Relaxed structures: Rb2Cu2TiS4

In Rb2Cu2TiS4, one Cu atom in 8 was replaced by Zn, Cd or Hg. All runs used one cell of 36 atoms, in which the atoms and the lattice relaxed.

Rb2Cu2TiS4 (P42/mcm), relaxed in CAM-B3LYP:
{"group": "P4_2/mcm", "cell": {"a": 5.688, "c": 13.405}, "sites": [["Cu", "4e", 0, 0.5, 0.25], ["Rb", "4i", 0.2625, 0.2625, 0], ["S", "8o", 0.2309, 0.2309, 0.3457], ["Ti", "2b", 0, 0, 0.25]]}

Zn substituting for Cu in Rb2Cu2TiS4 (P42/mcm), 1 in 8, spin-polarized, relaxed in r2SCAN:
{"group": "F222", "cell": {"a": 11.187, "b": 11.218, "c": 26.68}, "sites": [["Cu", "4a", 0, 0, 0], ["Cu", "4b", 0, 0, 0.5], ["Cu", "4c", 0.25, 0.25, 0.25], ["Cu", "8g", 0, 0, 0.249], ["Cu", "8h", 0.25, 0.25, 0.5002], ["Rb", "16k", 0.1185, 0.1293, 0.8765], ["Rb", "16k", 0.1207, 0.1308, 0.3754], ["S", "16k", 0.129, 0.1207, 0.2021], ["S", "16k", 0.1291, 0.1194, 0.7013], ["S", "16k", 0.1306, 0.119, 0.5477], ["S", "16k", 0.1308, 0.1195, 0.0474], ["Ti", "8e", 0.2498, 0, 0.5], ["Ti", "8i", 0.25, 0.0038, 0.25], ["Zn", "4d", 0.25, 0.25, 0.75]]}

Zn substituting for Cu in Rb2Cu2TiS4 (P42/mcm), 1 in 8, spin-polarized, relaxed in PBEsol:
{"group": "F222", "cell": {"a": 11.034, "b": 11.056, "c": 26.364}, "sites": [["Cu", "4a", 0, 0, 0], ["Cu", "4b", 0, 0, 0.5], ["Cu", "4c", 0.25, 0.25, 0.25], ["Cu", "8g", 0, 0, 0.2491], ["Cu", "8h", 0.25, 0.25, 0.5003], ["Rb", "16k", 0.1194, 0.1285, 0.8772], ["Rb", "16k", 0.1218, 0.1303, 0.3762], ["S", "16k", 0.1279, 0.1188, 0.7006], ["S", "16k", 0.1285, 0.1214, 0.2017], ["S", "16k", 0.1294, 0.1202, 0.5482], ["S", "16k", 0.1295, 0.1208, 0.0478], ["Ti", "8e", 0.2498, 0, 0.5], ["Ti", "8i", 0.25, 0.0032, 0.25], ["Zn", "4d", 0.25, 0.25, 0.75]]}

Zn substituting for Cu in Rb2Cu2TiS4 (P42/mcm), 1 in 8, spin-polarized, relaxed in r2SCAN+rVV10:
{"group": "F222", "cell": {"a": 11.112, "b": 11.146, "c": 26.382}, "sites": [["Cu", "4a", 0, 0, 0], ["Cu", "4b", 0, 0, 0.5], ["Cu", "4c", 0.25, 0.25, 0.25], ["Cu", "8g", 0, 0, 0.249], ["Cu", "8h", 0.25, 0.25, 0.5003], ["Rb", "16k", 0.1182, 0.1297, 0.8765], ["Rb", "16k", 0.1205, 0.1311, 0.3754], ["S", "16k", 0.1283, 0.1215, 0.2015], ["S", "16k", 0.1285, 0.1196, 0.7007], ["S", "16k", 0.13, 0.1196, 0.5483], ["S", "16k", 0.1302, 0.1201, 0.0479], ["Ti", "8e", 0.2498, 0, 0.5], ["Ti", "8i", 0.25, 0.0041, 0.25], ["Zn", "4d", 0.25, 0.25, 0.75]]}

Zn substituting for Cu in Rb2Cu2TiS4 (P42/mcm), 1 in 8, spin-polarized, relaxed in CAM-B3LYP:
{"group": "F222", "cell": {"a": 11.339, "b": 11.552, "c": 26.817}, "sites": [["Cu", "4a", 0, 0, 0], ["Cu", "4b", 0, 0, 0.5], ["Cu", "4c", 0.25, 0.25, 0.25], ["Cu", "8g", 0, 0, 0.2475], ["Cu", "8h", 0.25, 0.25, 0.5003], ["Rb", "16k", 0.1181, 0.1316, 0.3751], ["Rb", "16k", 0.1183, 0.1292, 0.8758], ["S", "16k", 0.1317, 0.1203, 0.201], ["S", "16k", 0.1346, 0.1146, 0.5478], ["S", "16k", 0.1348, 0.1151, 0.0474], ["S", "16k", 0.1369, 0.1164, 0.7032], ["Ti", "8e", 0.2498, 0, 0.5], ["Ti", "8i", 0.25, 0.0108, 0.25], ["Zn", "4d", 0.25, 0.25, 0.75]]}

Cd substituting for Cu in Rb2Cu2TiS4 (P42/mcm), 1 in 8, spin-polarized, relaxed in r2SCAN:
{"group": "F222", "cell": {"a": 11.204, "b": 11.35, "c": 26.753}, "sites": [["Cd", "4d", 0.25, 0.25, 0.75], ["Cu", "4a", 0, 0, 0], ["Cu", "4b", 0, 0, 0.5], ["Cu", "4c", 0.25, 0.25, 0.25], ["Cu", "8g", 0, 0, 0.2499], ["Cu", "8h", 0.25, 0.25, 0.5001], ["Rb", "16k", 0.1184, 0.1286, 0.8771], ["Rb", "16k", 0.1207, 0.1336, 0.3765], ["S", "16k", 0.1272, 0.1219, 0.2027], ["S", "16k", 0.1278, 0.1064, 0.6976], ["S", "16k", 0.1309, 0.1187, 0.0471], ["S", "16k", 0.131, 0.1188, 0.5471], ["Ti", "8e", 0.2498, 0, 0.5], ["Ti", "8i", 0.25, 0.0076, 0.25]]}

Cd substituting for Cu in Rb2Cu2TiS4 (P42/mcm), 1 in 8, spin-polarized, relaxed in PBEsol:
{"group": "F222", "cell": {"a": 11.048, "b": 11.198, "c": 26.416}, "sites": [["Cd", "4d", 0.25, 0.25, 0.75], ["Cu", "4a", 0, 0, 0], ["Cu", "4b", 0, 0, 0.5], ["Cu", "4c", 0.25, 0.25, 0.25], ["Cu", "8g", 0, 0, 0.2493], ["Cu", "8h", 0.25, 0.25, 0.5002], ["Rb", "16k", 0.1194, 0.1276, 0.8777], ["Rb", "16k", 0.1217, 0.133, 0.3773], ["S", "16k", 0.1268, 0.1231, 0.202], ["S", "16k", 0.1268, 0.1058, 0.6974], ["S", "16k", 0.1296, 0.1201, 0.0475], ["S", "16k", 0.1297, 0.1199, 0.5476], ["Ti", "8e", 0.2498, 0, 0.5], ["Ti", "8i", 0.25, 0.0078, 0.25]]}

Cd substituting for Cu in Rb2Cu2TiS4 (P42/mcm), 1 in 8, spin-polarized, relaxed in r2SCAN+rVV10:
{"group": "F222", "cell": {"a": 11.129, "b": 11.27, "c": 26.448}, "sites": [["Cd", "4d", 0.25, 0.25, 0.75], ["Cu", "4a", 0, 0, 0], ["Cu", "4b", 0, 0, 0.5], ["Cu", "4c", 0.25, 0.25, 0.25], ["Cu", "8g", 0, 0, 0.2499], ["Cu", "8h", 0.25, 0.25, 0.5001], ["Rb", "16k", 0.1181, 0.1292, 0.877], ["Rb", "16k", 0.1208, 0.1341, 0.3766], ["S", "16k", 0.1266, 0.1224, 0.2021], ["S", "16k", 0.1272, 0.1069, 0.6969], ["S", "16k", 0.1303, 0.1194, 0.0476], ["S", "16k", 0.1304, 0.1194, 0.5477], ["Ti", "8e", 0.2497, 0, 0.5], ["Ti", "8i", 0.25, 0.0074, 0.25]]}

Hg substituting for Cu in Rb2Cu2TiS4 (P42/mcm), 1 in 8, relaxed in r2SCAN:
{"group": "F222", "cell": {"a": 11.236, "b": 11.403, "c": 26.732}, "sites": [["Cu", "4a", 0, 0, 0], ["Cu", "4b", 0, 0, 0.5], ["Cu", "4c", 0.25, 0.25, 0.25], ["Cu", "8g", 0, 0, 0.2522], ["Cu", "8h", 0.25, 0.25, 0.0002], ["Hg", "4d", 0.25, 0.25, 0.75], ["Rb", "16k", 0.1198, 0.1295, 0.8759], ["Rb", "16k", 0.12, 0.1381, 0.3781], ["S", "16k", 0.1261, 0.0936, 0.6941], ["S", "16k", 0.1278, 0.1204, 0.204], ["S", "16k", 0.1307, 0.1178, 0.0472], ["S", "16k", 0.1315, 0.119, 0.5466], ["Ti", "8e", 0.25, 0, 0], ["Ti", "8i", 0.25, 0.0038, 0.25]]}

Hg substituting for Cu in Rb2Cu2TiS4 (P42/mcm), 1 in 8, relaxed in PBEsol:
{"group": "F222", "cell": {"a": 11.097, "b": 11.247, "c": 26.391}, "sites": [["Cu", "4a", 0, 0, 0], ["Cu", "4b", 0, 0, 0.5], ["Cu", "4c", 0.25, 0.25, 0.25], ["Cu", "8g", 0, 0, 0.2509], ["Cu", "8h", 0.25, 0.25, 0.0001], ["Hg", "4d", 0.25, 0.25, 0.75], ["Rb", "16k", 0.1204, 0.1287, 0.8761], ["Rb", "16k", 0.1213, 0.1368, 0.3781], ["S", "16k", 0.124, 0.096, 0.6943], ["S", "16k", 0.1275, 0.1214, 0.2032], ["S", "16k", 0.1296, 0.1193, 0.0474], ["S", "16k", 0.1303, 0.1201, 0.5471], ["Ti", "8e", 0.25, 0, 0], ["Ti", "8i", 0.25, 0.0035, 0.25]]}

Hg substituting for Cu in Rb2Cu2TiS4 (P42/mcm), 1 in 8, relaxed in r2SCAN+rVV10:
{"group": "F222", "cell": {"a": 11.164, "b": 11.311, "c": 26.442}, "sites": [["Cu", "4a", 0, 0, 0], ["Cu", "4b", 0, 0, 0.5], ["Cu", "4c", 0.25, 0.25, 0.25], ["Cu", "8g", 0, 0, 0.2515], ["Cu", "8h", 0.25, 0.25, 0.0002], ["Hg", "4d", 0.25, 0.25, 0.75], ["Rb", "16k", 0.1191, 0.1305, 0.8757], ["Rb", "16k", 0.1206, 0.1382, 0.378], ["S", "16k", 0.1247, 0.0956, 0.6938], ["S", "16k", 0.1278, 0.1207, 0.2032], ["S", "16k", 0.1301, 0.1184, 0.0477], ["S", "16k", 0.1308, 0.1196, 0.5473], ["Ti", "8e", 0.25, 0, 0.5], ["Ti", "8i", 0.25, 0.003, 0.25]]}
